Relaxed structures: Ni5Te8

In Ni5Te8, one Ni atom in 10 (site 3 of 3) was replaced by Co or Zn. All runs used one cell of 26 atoms, in which the atoms and the lattice relaxed.

Ni5Te8 (P-3m1), relaxed in revTPSS (VASP):
{"group": "P-3m1", "cell": {"a": 7.725, "c": 5.252}, "sites": [["Ni", "1a", 0, 0, 0], ["Ni", "1b", 0, 0, 0.5], ["Ni", "3e", 0, 0.5, 0], ["Te", "2d", "1/3", "2/3", 0.2458], ["Te", "6i", 0.1687, 0.3375, 0.7528]]}

Co substituting for Ni (site 3 of 3) in Ni5Te8 (P-3m1), 1 in 10, relaxed in PBE (VASP):
{"group": "P-3m1", "cell": {"a": 7.839, "c": 10.744}, "sites": [["Co", "1a", 0, 0, 0], ["Ni", "1b", 0, 0, 0.5], ["Ni", "2c", 0, 0, 0.2516], ["Ni", "3e", 0, 0.5, 0], ["Ni", "3f", 0, 0.5, 0.5], ["Te", "2d", "1/3", "2/3", 0.3809], ["Te", "2d", "1/3", "2/3", 0.8809], ["Te", "6i", 0.1657, 0.3314, 0.1202], ["Te", "6i", 0.1681, 0.3362, 0.6225]]}

Zn substituting for Ni (site 3 of 3) in Ni5Te8 (P-3m1), 1 in 10, relaxed in PBE (VASP):
{"group": "P-3m1", "cell": {"a": 7.9, "c": 10.627}, "sites": [["Ni", "1b", 0, 0, 0.5], ["Ni", "2c", 0, 0, 0.2406], ["Ni", "3e", 0, 0.5, 0], ["Ni", "3f", 0, 0.5, 0.5], ["Te", "2d", "1/3", "2/3", 0.3829], ["Te", "2d", "1/3", "2/3", 0.8779], ["Te", "6i", 0.1678, 0.3357, 0.6231], ["Te", "6i", 0.1779, 0.3559, 0.133], ["Zn", "1a", 0, 0, 0]]}

Zn substituting for Ni (site 3 of 3) in Ni5Te8 (P-3m1), 1 in 10, relaxed in revTPSS (VASP):
{"group": "P-3m1", "cell": {"a": 7.769, "c": 10.469}, "sites": [["Ni", "1b", 0, 0, 0.5], ["Ni", "2c", 0, 0, 0.2417], ["Ni", "3e", 0, 0.5, 0], ["Ni", "3f", 0, 0.5, 0.5], ["Te", "2d", "1/3", "2/3", 0.3832], ["Te", "2d", "1/3", "2/3", 0.8769], ["Te", "6i", 0.1681, 0.3362, 0.6242], ["Te", "6i", 0.1777, 0.3554, 0.1332], ["Zn", "1a", 0, 0, 0]]}
